Relaxed structures from a DFT study of Ni on B's site in BN (F-43m)

They can include metastable forms and reference structures, such as a clean host or a free molecule. Learned potentials proposed many of the starting structures, and made any amorphous part.

A periodic cell (B139N140Ni, atomic moments summing to 2.6 μB), relaxed in r2SCAN:
280
Lattice="0 -10.829 -7.2194 10.829 7.2194 0 7.2194 0 10.829" pbc="T T T"
N 2.734 -8.096 -6.313
N 1.029 -9.8 -6.19
N 9.8 -4.638 -6.19
B 3.622 -9.019 -5.407
B 1.812 -7.207 -5.409
B 5.415 -7.22 -5.412
B 7.208 -5.421 -5.408
B 8.995 -3.624 -5.385
B 10.844 -1.776 -5.385
N 2.733 -9.922 -4.485
N 0.906 -8.095 -4.486
N 4.517 -8.12 -4.507
N 2.712 -6.312 -4.51
N 6.313 -6.321 -4.507
N 4.515 -4.512 -4.514
N 8.096 -4.517 -4.485
N 6.317 -2.706 -4.512
N 9.927 -2.708 -4.509
B 1.81 -9.017 -3.598
B 3.612 -7.217 -3.607
B 7.218 -7.223 -3.605
B 1.807 -5.414 -3.611
B 5.413 -5.415 -3.608
B 9.018 -5.421 -3.596
B 3.614 -3.611 -3.614
B 7.209 -3.611 -3.598
B 10.828 -3.61 -3.609
B 9.024 -1.804 -3.608
B 10.829 0.012 -3.599
N 2.709 -8.117 -2.702
N 6.318 -8.123 -2.704
N 4.513 -6.316 -2.706
N 8.119 -6.321 -2.701
N 2.712 -4.516 -2.711
N 6.312 -4.512 -2.701
N 9.925 -4.513 -2.704
N 4.519 -2.711 -2.711
N 8.12 -2.706 -2.705
N 11.73 -2.706 -2.706
N 6.319 -0.903 -2.708
N 9.925 -0.9 -2.704
N 8.121 0.901 -2.708
N 11.731 0.91 -2.701
B 3.609 -9.022 -1.804
B 5.414 -7.218 -1.806
B 3.611 -5.416 -1.805
B 7.218 -5.413 -1.803
B 10.828 -5.416 -1.803
B 1.812 -3.622 -1.812
B 5.416 -3.611 -1.802
B 9.023 -3.609 -1.804
B 12.631 -3.61 -1.807
B 3.624 -1.812 -1.811
B 7.22 -1.804 -1.804
B 10.827 -1.803 -1.805
B 5.417 -0.001 -1.806
B 9.023 0.001 -1.803
B 12.633 0.004 -1.802
B 7.22 1.803 -1.805
B 10.828 1.808 -1.803
N 1.03 -1.029 -1.028
N 4.508 -8.117 -0.906
N 8.122 -8.122 -0.902
N 2.705 -6.314 -0.902
N 6.317 -6.312 -0.908
N 9.926 -6.318 -0.9
N 4.518 -4.518 -0.902
N 8.122 -4.511 -0.901
N 11.729 -4.512 -0.903
N 2.734 -2.733 -0.907
N 6.318 -2.707 -0.901
N 9.926 -2.707 -0.902
N 13.528 -2.706 -0.909
N 4.516 -0.904 -0.903
N 8.121 -0.902 -0.901
N 11.729 -0.9 -0.903
N 6.317 0.9 -0.902
N 9.926 0.903 -0.901
N 8.12 2.704 -0.903
N 11.732 2.708 -0.902
N 9.928 4.51 -0.901
B 5.408 -9.017 -0.012
B 3.606 -7.215 -0.002
B 7.218 -7.209 -0.009
B 5.417 -5.414 -0.001
B 9.025 -5.413 0.001
B 12.631 -5.415 0
B 3.621 -3.619 -0.001
B 7.22 -3.609 0.001
B 10.829 -3.609 0
B 14.426 -3.608 -0.011
B 1.835 -1.834 -0.014
B 5.416 -1.806 0.001
B 9.024 -1.805 0
B 12.629 -1.803 -0.003
Ni 0.001 0 0.001
B 3.612 -0.001 0
B 7.22 0 0.001
B 10.827 0.001 0
B 5.413 1.802 0
B 9.022 1.804 0
B 12.633 1.807 0.002
B 7.208 3.597 0.001
B 10.828 3.609 0.001
B 8.994 5.385 0.015
N 6.312 -8.096 0.877
N 4.507 -6.31 0.899
N 8.123 -6.314 0.901
N 11.73 -6.318 0.902
N 2.707 -4.511 0.903
N 6.318 -4.511 0.903
N 9.927 -4.511 0.902
N 13.533 -4.513 0.9
N 4.515 -2.709 0.904
N 8.123 -2.707 0.903
N 11.73 -2.706 0.902
N 15.314 -2.702 0.876
N 2.711 -0.901 0.902
N 6.317 -0.903 0.903
N 9.925 -0.902 0.903
N 13.528 -0.897 0.898
N 4.513 0.901 0.904
N 8.121 0.901 0.904
N 11.728 0.905 0.902
N 6.311 2.7 0.904
N 9.924 2.705 0.904
N 8.095 4.485 0.908
N 11.729 4.511 0.901
B 7.204 -8.995 1.776
B 5.408 -7.205 1.798
B 9.024 -7.219 1.805
B 7.22 -5.414 1.804
B 10.83 -5.413 1.804
B 5.416 -3.609 1.806
B 9.024 -3.61 1.805
B 12.633 -3.609 1.803
B 16.214 -3.594 1.775
B 3.612 -1.806 1.805
B 7.22 -1.805 1.805
B 10.828 -1.804 1.804
B 14.425 -1.797 1.797
B 1.834 0.015 1.835
B 5.415 -0.003 1.807
B 9.024 -0.001 1.806
B 12.628 0.004 1.804
B 7.217 1.8 1.807
B 10.827 1.805 1.807
B 14.435 1.809 1.806
B 9.017 3.596 1.813
B 12.633 3.611 1.805
B 10.813 5.386 1.835
N 6.19 -9.8 2.581
N 8.12 -8.119 2.709
N 6.316 -6.314 2.706
N 9.929 -6.315 2.705
N 4.511 -4.51 2.707
N 8.122 -4.512 2.707
N 11.732 -4.511 2.706
N 15.338 -4.511 2.708
N 6.319 -2.708 2.708
N 9.927 -2.707 2.706
N 13.534 -2.706 2.705
N 4.515 -0.904 2.71
N 8.122 -0.904 2.708
N 11.73 -0.901 2.706
N 15.314 -0.875 2.701
N 6.316 0.9 2.71
N 9.925 0.901 2.708
N 13.529 0.909 2.707
N 8.118 2.699 2.713
N 11.73 2.707 2.709
N 9.922 4.486 2.734
N 13.535 4.514 2.707
N 11.73 6.318 2.711
B 9.054 -8.996 3.624
B 7.219 -7.218 3.609
B 10.841 -7.209 3.61
B 5.413 -5.412 3.609
B 9.026 -5.415 3.607
B 12.636 -5.413 3.609
B 7.22 -3.61 3.61
B 10.83 -3.61 3.607
B 14.438 -3.609 3.609
B 5.416 -1.806 3.611
B 9.025 -1.806 3.609
B 12.634 -1.803 3.607
B 16.213 -1.774 3.594
B 3.621 0.001 3.622
B 7.22 -0.002 3.611
B 10.829 0 3.61
B 14.428 0.012 3.608
B 5.417 1.804 3.614
B 9.023 1.799 3.614
B 12.631 1.808 3.61
B 10.827 3.599 3.622
B 14.437 3.61 3.61
B 12.633 5.414 3.612
N 8.123 -6.316 4.511
N 11.739 -6.311 4.512
N 6.317 -4.512 4.511
N 9.929 -4.513 4.509
N 13.536 -4.512 4.513
N 4.511 -2.707 4.511
N 8.123 -2.708 4.511
N 11.733 -2.708 4.509
N 15.339 -2.708 4.51
N 6.319 -0.903 4.513
N 9.928 -0.904 4.511
N 13.535 -0.9 4.51
N 17.147 -0.9 4.51
N 4.518 0.903 4.52
N 8.121 0.899 4.514
N 11.731 0.903 4.512
N 15.339 0.906 4.513
N 9.926 2.7 4.519
N 13.535 2.709 4.513
N 11.732 4.511 4.516
N 13.537 6.316 4.515
B 7.22 -5.416 5.412
B 10.833 -5.412 5.414
B 5.414 -3.61 5.413
B 9.026 -3.613 5.41
B 12.636 -3.608 5.414
B 7.22 -1.807 5.414
B 10.833 -1.806 5.409
B 14.439 -1.804 5.413
B 5.416 -0.001 5.418
B 9.026 -0.002 5.415
B 12.636 0.001 5.412
B 16.244 0.002 5.413
B 7.221 1.804 5.417
B 10.829 1.802 5.418
B 14.439 1.808 5.415
B 9.025 3.606 5.419
B 12.634 3.61 5.417
B 14.439 5.413 5.415
N 8.123 -4.519 6.309
N 6.317 -2.71 6.314
N 9.932 -2.712 6.309
N 8.124 -0.904 6.316
N 11.739 -0.903 6.309
N 15.342 -0.903 6.316
N 6.317 0.902 6.318
N 9.929 0.901 6.317
N 13.538 0.903 6.316
N 17.145 0.905 6.317
N 11.733 2.706 6.319
N 15.341 2.709 6.317
N 13.536 4.512 6.319
N 15.339 6.316 6.316
B 7.221 -3.621 7.208
B 9.032 -1.812 7.206
B 12.638 -1.805 7.216
B 7.22 -0.001 7.22
B 10.842 -0.002 7.209
B 14.44 0 7.218
B 9.025 1.804 7.22
B 12.637 1.805 7.22
B 16.242 1.805 7.219
B 10.829 3.608 7.22
B 14.44 3.611 7.221
B 16.244 5.414 7.218
N 8.127 -2.734 8.095
N 6.318 -0.902 8.12
N 9.954 -0.908 8.095
N 8.121 0.9 8.12
N 11.736 0.903 8.12
N 9.927 2.706 8.124
N 13.539 2.708 8.122
N 17.145 2.706 8.12
N 15.342 4.514 8.124
B 7.236 -1.834 8.995
B 9.055 -0.016 8.995
B 10.832 1.804 9.024
B 12.634 3.609 9.023
B 16.244 3.608 9.025
B 14.437 5.415 9.024
N 9.931 0.9 9.928
N 11.734 2.708 9.926
N 13.534 4.51 9.926

A periodic cell (B139N140Ni, charge +2, atomic moments summing to 0.9 μB), relaxed in r2SCAN:
280
Lattice="0 -10.829 -7.2194 10.829 7.2194 0 7.2194 0 10.829" pbc="T T T"
N 2.725 -8.105 -6.309
N 1.017 -9.824 -6.193
N 9.836 -4.625 -6.208
B 3.624 -9.022 -5.408
B 1.807 -7.206 -5.41
B 5.416 -7.219 -5.415
B 7.208 -5.417 -5.412
B 8.993 -3.591 -5.385
B 10.816 -1.769 -5.381
N 2.73 -9.922 -4.489
N 0.909 -8.104 -4.494
N 4.517 -8.12 -4.509
N 2.71 -6.314 -4.511
N 6.316 -6.318 -4.51
N 4.514 -4.511 -4.513
N 8.111 -4.518 -4.5
N 6.317 -2.706 -4.512
N 9.927 -2.706 -4.509
B 1.809 -9.021 -3.596
B 3.61 -7.219 -3.609
B 7.221 -7.221 -3.607
B 1.803 -5.415 -3.61
B 5.413 -5.412 -3.609
B 9.023 -5.419 -3.596
B 3.611 -3.61 -3.612
B 7.209 -3.6 -3.599
B 10.829 -3.611 -3.6
B 9.016 -1.797 -3.6
B 10.819 0.012 -3.597
N 2.709 -8.119 -2.704
N 6.319 -8.122 -2.706
N 4.513 -6.317 -2.709
N 8.123 -6.318 -2.704
N 2.711 -4.517 -2.71
N 6.318 -4.51 -2.708
N 9.927 -4.513 -2.706
N 4.518 -2.71 -2.709
N 8.121 -2.705 -2.706
N 11.731 -2.707 -2.708
N 6.317 -0.902 -2.706
N 9.925 -0.9 -2.705
N 8.12 0.902 -2.707
N 11.732 0.906 -2.704
B 3.609 -9.025 -1.804
B 5.415 -7.217 -1.807
B 3.612 -5.418 -1.804
B 7.22 -5.41 -1.803
B 10.83 -5.416 -1.801
B 1.811 -3.626 -1.808
B 5.417 -3.609 -1.801
B 9.023 -3.607 -1.8
B 12.631 -3.613 -1.804
B 3.625 -1.812 -1.806
B 7.218 -1.802 -1.801
B 10.825 -1.803 -1.801
B 5.417 0 -1.805
B 9.019 0.001 -1.801
B 12.631 0.001 -1.801
B 7.216 1.802 -1.806
B 10.824 1.803 -1.802
N 1.027 -1.041 -0.998
N 4.51 -8.118 -0.907
N 8.124 -8.121 -0.902
N 2.708 -6.316 -0.902
N 6.319 -6.312 -0.908
N 9.928 -6.317 -0.902
N 4.519 -4.517 -0.904
N 8.124 -4.511 -0.903
N 11.731 -4.512 -0.903
N 2.734 -2.735 -0.906
N 6.318 -2.707 -0.901
N 9.927 -2.706 -0.902
N 13.53 -2.706 -0.908
N 4.514 -0.904 -0.902
N 8.121 -0.901 -0.901
N 11.729 -0.901 -0.903
N 6.316 0.902 -0.902
N 9.925 0.903 -0.902
N 8.119 2.705 -0.903
N 11.733 2.706 -0.902
N 9.926 4.505 -0.902
B 5.408 -9.017 -0.014
B 3.607 -7.217 0
B 7.223 -7.205 -0.012
B 5.419 -5.413 0
B 9.027 -5.41 0
B 12.631 -5.416 -0.001
B 3.625 -3.625 0.007
B 7.221 -3.609 0.002
B 10.828 -3.608 0.001
B 14.423 -3.613 -0.014
B 1.847 -1.852 0.008
B 5.419 -1.807 0.004
B 9.023 -1.804 0.002
B 12.627 -1.804 -0.001
B 3.62 -0.004 0.003
B 7.219 -0.001 0.002
B 10.825 -0.001 0.002
B 5.415 1.802 -0.002
B 9.021 1.8 0.001
B 12.634 1.801 0.003
B 7.207 3.597 -0.008
B 10.829 3.597 0.003
B 8.991 5.381 -0.016
N 6.311 -8.097 0.88
N 4.51 -6.311 0.9
N 8.124 -6.314 0.901
N 11.731 -6.317 0.902
N 2.71 -4.515 0.904
N 6.319 -4.512 0.904
N 9.928 -4.511 0.902
N 13.533 -4.513 0.9
N 4.517 -2.711 0.905
N 8.122 -2.707 0.903
N 11.731 -2.706 0.902
N 15.318 -2.701 0.88
N 2.714 -0.907 0.905
N 6.318 -0.903 0.904
N 9.926 -0.902 0.903
N 13.529 -0.898 0.899
N 4.513 0.901 0.905
N 8.121 0.902 0.904
N 11.729 0.903 0.902
N 6.315 2.704 0.904
N 9.925 2.705 0.904
N 8.108 4.497 0.909
N 11.736 4.502 0.905
B 7.216 -8.98 1.767
B 5.406 -7.202 1.799
B 9.03 -7.209 1.799
B 7.221 -5.41 1.805
B 10.83 -5.411 1.802
B 5.419 -3.611 1.809
B 9.024 -3.608 1.805
B 12.629 -3.608 1.803
B 16.2 -3.608 1.766
B 3.621 -1.814 1.814
B 7.221 -1.806 1.807
B 10.827 -1.804 1.805
B 14.42 -1.795 1.798
B 1.842 -0.011 1.843
B 5.419 -0.004 1.808
B 9.024 -0.002 1.806
B 12.627 0.003 1.806
B 7.219 1.8 1.806
B 10.829 1.8 1.808
B 14.437 1.806 1.808
B 9.022 3.595 1.811
B 12.641 3.598 1.814
B 10.844 5.375 1.841
N 6.181 -9.792 2.591
N 8.121 -8.118 2.708
N 6.316 -6.314 2.708
N 9.929 -6.315 2.707
N 4.513 -4.512 2.709
N 8.123 -4.512 2.708
N 11.732 -4.512 2.707
N 15.339 -4.511 2.706
N 6.32 -2.709 2.71
N 9.927 -2.707 2.708
N 13.535 -2.705 2.706
N 4.516 -0.905 2.712
N 8.122 -0.903 2.709
N 11.731 -0.902 2.708
N 15.313 -0.873 2.704
N 6.318 0.901 2.709
N 9.927 0.901 2.709
N 13.529 0.909 2.709
N 8.121 2.703 2.711
N 11.731 2.705 2.711
N 9.923 4.492 2.727
N 13.539 4.509 2.71
N 11.735 6.315 2.713
Ni 7.218 -10.815 3.583
B 9.056 -8.99 3.6
B 7.216 -7.208 3.61
B 10.84 -7.207 3.602
B 5.412 -5.411 3.612
B 9.025 -5.41 3.608
B 12.633 -5.412 3.606
B 7.221 -3.609 3.61
B 10.828 -3.608 3.608
B 14.428 -3.606 3.609
B 5.419 -1.809 3.613
B 9.024 -1.805 3.609
B 12.629 -1.801 3.61
B 16.195 -1.756 3.607
B 3.624 -0.008 3.624
B 7.221 -0.003 3.611
B 10.828 0 3.611
B 14.421 0.018 3.613
B 5.42 1.803 3.612
B 9.026 1.8 3.613
B 12.631 1.806 3.614
B 10.836 3.596 3.625
B 14.441 3.606 3.614
B 12.641 5.406 3.621
N 8.123 -6.316 4.513
N 11.736 -6.314 4.513
N 6.317 -4.512 4.513
N 9.928 -4.512 4.511
N 13.538 -4.511 4.512
N 4.513 -2.709 4.514
N 8.123 -2.708 4.514
N 11.732 -2.707 4.511
N 15.338 -2.704 4.511
N 6.319 -0.904 4.515
N 9.927 -0.903 4.513
N 13.533 -0.899 4.513
N 17.144 -0.897 4.512
N 4.518 0.903 4.518
N 8.123 0.901 4.514
N 11.731 0.903 4.515
N 15.338 0.907 4.515
N 9.928 2.703 4.518
N 13.536 2.708 4.515
N 11.734 4.51 4.516
N 13.539 6.314 4.515
B 7.215 -5.413 5.413
B 10.83 -5.41 5.413
B 5.412 -3.612 5.413
B 9.024 -3.61 5.41
B 12.631 -3.606 5.414
B 7.22 -1.807 5.413
B 10.83 -1.804 5.411
B 14.428 -1.796 5.419
B 5.418 -0.004 5.416
B 9.026 -0.001 5.413
B 12.633 0.004 5.415
B 16.234 0.011 5.42
B 7.223 1.804 5.414
B 10.831 1.803 5.417
B 14.436 1.808 5.417
B 9.028 3.608 5.417
B 12.635 3.608 5.419
B 14.439 5.409 5.416
N 8.123 -4.516 6.314
N 6.316 -2.71 6.317
N 9.93 -2.71 6.314
N 8.123 -0.904 6.319
N 11.734 -0.903 6.316
N 15.34 -0.9 6.318
N 6.318 0.903 6.319
N 9.928 0.902 6.32
N 13.536 0.904 6.318
N 17.144 0.904 6.319
N 11.732 2.707 6.319
N 15.34 2.708 6.319
N 13.537 4.511 6.319
N 15.34 6.316 6.317
B 7.212 -3.623 7.207
B 9.029 -1.811 7.206
B 12.635 -1.801 7.219
B 7.22 -0.001 7.213
B 10.84 0.005 7.211
B 14.434 0.003 7.222
B 9.03 1.81 7.214
B 12.636 1.807 7.219
B 16.237 1.805 7.22
B 10.831 3.612 7.218
B 14.436 3.608 7.218
B 16.238 5.408 7.213
N 8.129 -2.728 8.105
N 6.318 -0.901 8.124
N 9.944 -0.912 8.108
N 8.119 0.901 8.127
N 11.733 0.903 8.122
N 9.927 2.707 8.123
N 13.536 2.707 8.122
N 17.144 2.705 8.121
N 15.341 4.512 8.123
B 7.21 -1.845 8.991
B 9.057 0.006 8.995
B 10.837 1.811 9.018
B 12.633 3.61 9.02
B 16.235 3.599 9.018
B 14.428 5.41 9.017
N 9.929 0.901 9.93
N 11.733 2.708 9.926
N 13.535 4.511 9.925

A periodic cell (B63N64Ni, charge +2, net moment 1 μB), relaxed in HSE06:
128
Lattice="-7.2194 0 7.2194 0 7.2194 7.2194 -7.2194 7.2194 0" pbc="T T T"
B -1.855 1.856 0.007
B -3.61 3.609 0.005
B -5.364 5.362 0.007
B -1.844 0.022 1.834
B -3.62 1.812 1.814
B -0.02 1.846 1.836
B -5.406 3.598 1.814
B -1.812 3.621 1.814
B -7.199 5.372 1.835
B -3.599 5.406 1.814
B -5.376 7.196 1.834
N -2.709 2.708 2.708
N -4.51 4.51 2.708
N -6.317 6.315 2.704
N -8.122 8.122 2.704
B -3.611 0.012 3.612
B -5.411 1.809 3.608
B -1.812 1.812 3.616
B -7.209 3.608 3.612
B -3.609 3.609 3.611
B -0.01 3.61 3.612
B -9.023 5.414 3.618
B -5.407 5.406 3.616
B -1.808 5.41 3.608
B -7.219 7.219 3.616
B -3.608 7.207 3.612
B -5.416 9.023 3.618
N -4.512 2.707 4.511
N -6.315 4.513 4.51
N -2.707 4.511 4.511
N -8.12 6.317 4.508
N -4.512 6.315 4.51
N -9.926 8.122 4.51
N -6.318 8.12 4.509
N -8.123 9.925 4.51
B -5.375 0.01 5.385
B -7.212 1.846 5.383
B -3.602 1.811 5.406
B -9.028 3.622 5.415
B -5.408 3.618 5.406
B -1.811 3.6 5.406
B -10.817 5.41 5.416
B -7.218 5.417 5.417
B -3.618 5.407 5.407
B -9.022 7.22 5.417
B -5.417 7.218 5.417
B -1.844 7.208 5.385
B -7.221 9.021 5.417
B -3.622 9.028 5.416
B -5.41 10.816 5.416
B -7.227 12.591 5.383
N -6.317 2.715 6.316
N -8.122 4.514 6.316
N -4.513 4.513 6.314
N -9.925 6.316 6.316
N -6.317 6.317 6.315
N -2.714 6.316 6.316
N -11.724 8.122 6.316
N -8.121 8.121 6.314
N -4.513 8.121 6.316
N -9.926 9.925 6.314
N -6.316 9.924 6.316
N -8.122 11.723 6.315
B -5.378 1.841 7.189
B -7.221 3.624 7.222
B -3.61 3.609 7.197
B -9.022 5.416 7.224
B -5.418 5.418 7.219
B -1.841 5.377 7.189
B -10.815 7.217 7.222
B -7.22 7.219 7.221
B -3.623 7.221 7.222
B -9.02 9.019 7.219
B -5.416 9.021 7.224
B -7.218 10.814 7.222
N -8.125 2.717 8.122
N -9.926 4.512 8.124
N -6.317 4.514 8.122
N -11.723 6.312 8.122
N -8.121 6.317 8.122
N -4.514 6.316 8.122
N -9.925 8.121 8.122
N -6.317 8.121 8.122
N -2.715 8.126 8.122
N -11.719 9.939 8.128
N -8.122 9.924 8.122
N -4.512 9.925 8.124
N -9.939 11.718 8.128
N -6.313 11.721 8.122
N -13.429 8.231 8.223
N -8.229 13.426 8.223
B -5.416 3.622 9.025
B -7.222 5.418 9.026
B -3.622 5.416 9.025
B -9.02 7.216 9.025
B -5.418 7.221 9.025
B -10.816 9.022 9.025
B -7.217 9.019 9.026
B -9.022 10.816 9.025
N -8.122 4.513 9.929
N -9.925 6.316 9.929
N -6.317 6.316 9.929
N -11.719 8.126 9.935
N -8.122 8.121 9.929
N -4.514 8.121 9.929
N -13.533 9.939 9.936
N -9.926 9.926 9.925
N -6.317 9.924 9.929
N -11.732 11.731 9.924
N -8.125 11.717 9.936
N -9.939 13.531 9.936
B -5.414 5.413 10.821
B -7.219 7.219 10.824
B -9.025 9.025 10.822
B -10.829 10.828 10.829
N -8.118 6.319 11.738
N -9.94 8.128 11.721
N -6.32 8.118 11.738
N -11.733 9.924 11.727
N -8.128 9.94 11.72
N -13.53 11.717 11.72
N -9.925 11.732 11.727
N -11.719 13.529 11.721
N -8.25 8.253 13.451
N -9.947 9.947 13.535
N -11.711 11.71 13.535
N -13.408 13.404 13.451
Ni -7.219 7.219 14.417

A periodic cell (B63N64Ni, charge +1, net moment 2 μB), relaxed in HSE06:
128
Lattice="-7.2194 0 7.2194 0 7.2194 7.2194 -7.2194 7.2194 0" pbc="T T T"
B -1.838 0.01 1.845
B -3.614 1.81 1.809
B -0.008 1.841 1.847
B -5.409 3.604 1.809
B -1.81 3.614 1.809
B -7.21 5.378 1.846
B -3.606 5.409 1.809
B -5.382 7.209 1.846
N -2.708 2.707 2.709
N -4.511 4.511 2.709
N -6.315 6.314 2.719
N -8.124 8.124 2.719
B -3.611 0.004 3.611
B -5.412 1.807 3.604
B -1.811 1.811 3.621
B -7.216 3.608 3.611
B -3.609 3.609 3.611
B -0.003 3.61 3.611
B -9.026 5.412 3.62
B -5.408 5.408 3.621
B -1.808 5.411 3.604
B -7.219 7.219 3.624
B -3.609 7.215 3.611
B -5.413 9.026 3.62
N -4.513 2.706 4.511
N -6.316 4.51 4.514
N -2.707 4.512 4.511
N -8.123 6.315 4.514
N -4.51 6.316 4.514
N -9.929 8.122 4.514
N -6.316 8.122 4.514
N -8.123 9.928 4.514
B -3.608 1.808 5.412
B -9.028 3.617 5.412
B -5.411 3.612 5.412
B -1.808 3.606 5.412
B -10.822 5.41 5.412
B -7.218 5.414 5.419
B -3.611 5.41 5.412
B -9.024 7.22 5.419
B -5.414 7.218 5.419
B -7.221 9.024 5.419
B -3.617 9.028 5.413
B -5.41 10.82 5.412
N -6.321 2.707 6.315
N -8.122 4.511 6.316
N -4.511 4.511 6.317
N -9.928 6.316 6.316
N -6.316 6.316 6.318
N -2.705 6.32 6.315
N -11.733 8.117 6.316
N -8.123 8.122 6.317
N -4.511 8.121 6.316
N -9.928 9.926 6.317
N -6.316 9.926 6.316
N -8.118 11.731 6.315
B -5.395 1.826 7.204
B -7.221 3.615 7.221
B -3.61 3.609 7.208
B -9.024 5.415 7.222
B -5.415 5.415 7.221
B -1.824 5.393 7.203
B -10.825 7.217 7.221
B -7.219 7.219 7.221
B -3.613 7.221 7.221
B -9.023 9.022 7.221
B -5.414 9.023 7.221
B -7.218 10.822 7.221
B -3.61 10.829 7.218
N -8.122 2.71 8.121
N -9.927 4.512 8.121
N -6.317 4.511 8.121
N -11.73 6.316 8.121
N -8.122 6.316 8.12
N -4.511 6.316 8.121
N -9.928 8.121 8.121
N -6.316 8.121 8.12
N -2.708 8.122 8.121
N -11.724 9.934 8.129
N -8.122 9.926 8.121
N -4.512 9.926 8.121
N -9.934 11.723 8.128
N -6.316 11.727 8.121
N -13.44 8.221 8.258
N -8.217 13.436 8.257
B -5.416 3.619 9.029
B -7.221 5.415 9.024
B -3.618 5.416 9.028
B -9.023 7.217 9.023
B -5.415 7.221 9.024
B -10.82 9.022 9.029
B -7.217 9.022 9.023
B -9.022 10.819 9.028
N -8.123 4.511 9.925
N -9.927 6.316 9.925
N -6.316 6.316 9.923
N -11.716 8.123 9.942
N -8.123 8.122 9.923
N -4.511 8.122 9.925
N -13.535 9.942 9.943
N -9.927 9.926 9.924
N -6.316 9.926 9.925
N -11.731 11.731 9.923
N -8.122 11.715 9.943
N -9.941 13.534 9.942
B -5.412 5.411 10.819
B -7.22 7.219 10.821
B -9.026 9.026 10.82
B -10.829 10.828 10.829
N -8.121 6.317 11.724
N -9.944 8.124 11.711
N -6.318 8.12 11.724
N -11.732 9.926 11.729
N -8.124 9.944 11.711
N -13.534 11.713 11.71
N -9.926 11.731 11.729
N -11.715 13.532 11.712
B -9.055 7.226 12.594
B -5.384 7.212 12.594
B -7.228 9.057 12.593
B -14.43 12.6 12.593
N -8.242 8.246 13.415
N -13.417 13.41 13.415
N -9.944 9.944 13.534
N -11.714 11.713 13.534
Ni -7.219 7.219 14.43
B -9.058 9.059 14.428
B -12.6 12.597 14.428

A periodic cell (B63N64Ni, net moment 3 μB), relaxed in HSE06:
128
Lattice="-7.2194 0 7.2194 0 7.2194 7.2194 -7.2194 7.2194 0" pbc="T T T"
Ni -7.219 7.219 0.003
B -5.413 3.608 1.806
B -1.806 3.61 1.805
B -3.609 5.414 1.805
N -2.708 2.707 2.705
N -4.51 4.511 2.706
N -6.319 6.318 2.71
N -8.121 8.119 2.709
B -5.413 1.806 3.606
B -1.807 1.805 3.611
B -7.22 3.609 3.612
B -3.609 3.609 3.611
B -9.027 5.41 3.619
B -5.412 5.413 3.611
B -1.806 5.412 3.606
B -10.829 7.216 3.612
B -7.219 7.219 3.613
B -3.61 7.222 3.611
B -5.411 9.027 3.619
B -7.218 10.829 3.612
N -4.512 2.706 4.511
N -6.315 4.512 4.511
N -2.708 4.513 4.511
N -8.121 6.316 4.514
N -4.511 6.315 4.511
N -9.927 8.123 4.512
N -6.316 8.121 4.514
N -8.124 9.926 4.511
B -9.026 3.617 5.412
B -5.414 3.61 5.415
B -1.807 3.608 5.415
B -10.823 5.412 5.412
B -7.218 5.413 5.415
B -3.611 5.414 5.416
B -9.025 7.22 5.415
B -5.413 7.217 5.415
B -10.828 9.024 5.415
B -7.22 9.025 5.415
B -3.615 9.026 5.413
B -5.412 10.821 5.412
N -6.319 2.71 6.318
N -8.123 4.514 6.316
N -4.514 4.513 6.315
N -9.925 6.316 6.316
N -6.318 6.317 6.315
N -2.708 6.319 6.317
N -11.729 8.119 6.317
N -8.121 8.12 6.314
N -4.513 8.121 6.315
N -9.925 9.924 6.316
N -6.316 9.923 6.316
N -8.121 11.728 6.318
B -7.218 3.613 7.22
B -3.61 3.609 7.219
B -9.025 5.415 7.222
B -5.415 5.415 7.219
B -10.827 7.22 7.22
B -7.22 7.219 7.22
B -3.611 7.218 7.22
B -9.023 9.022 7.219
B -5.413 9.023 7.222
B -12.605 9.053 7.232
B -7.221 10.824 7.219
B -9.054 12.604 7.233
N -8.119 2.711 8.118
N -9.927 4.512 8.121
N -6.316 4.514 8.122
N -11.729 6.32 8.118
N -8.121 6.317 8.12
N -4.514 6.315 8.122
N -9.925 8.123 8.122
N -6.317 8.12 8.12
N -2.709 8.118 8.118
N -11.711 9.946 8.123
N -8.123 9.924 8.122
N -4.512 9.926 8.122
N -9.947 11.709 8.124
N -6.32 11.725 8.118
N -13.412 8.25 8.247
N -8.245 13.408 8.246
B -5.411 3.617 9.029
B -7.22 5.415 9.025
B -3.615 5.412 9.028
B -9.024 7.218 9.025
B -5.414 7.22 9.025
B -10.823 9.026 9.029
B -7.218 9.022 9.025
B -3.61 9.023 9.024
B -9.027 10.821 9.029
B -12.607 7.233 9.053
B -14.426 9.055 9.056
B -7.232 12.602 9.055
B -9.052 14.423 9.053
N -8.121 4.511 9.924
N -9.928 6.317 9.925
N -6.316 6.316 9.924
N -11.713 8.123 9.945
N -8.123 8.122 9.924
N -4.511 8.121 9.925
N -13.534 9.947 9.947
N -9.927 9.927 9.925
N -6.317 9.927 9.924
N -11.73 11.731 9.925
N -8.123 11.71 9.947
N -9.945 13.534 9.947
B -7.22 7.219 10.827
B -9.028 9.027 10.823
B -10.829 10.828 10.831
B -12.63 12.629 10.822
N -8.122 6.317 11.724
N -9.944 8.122 11.712
N -6.317 8.12 11.723
N -11.73 9.926 11.732
N -8.124 9.944 11.711
N -13.534 11.713 11.711
N -9.928 11.731 11.731
N -11.715 13.535 11.713
B -9.048 7.234 12.608
B -7.232 9.051 12.605
B -14.426 12.606 12.605
B -12.61 14.424 12.608
N -8.243 8.248 13.413
N -13.414 13.409 13.413
N -9.945 9.947 13.533
N -11.713 11.712 13.533
B -9.053 9.054 14.423
B -10.83 10.829 14.436
B -12.605 12.603 14.424
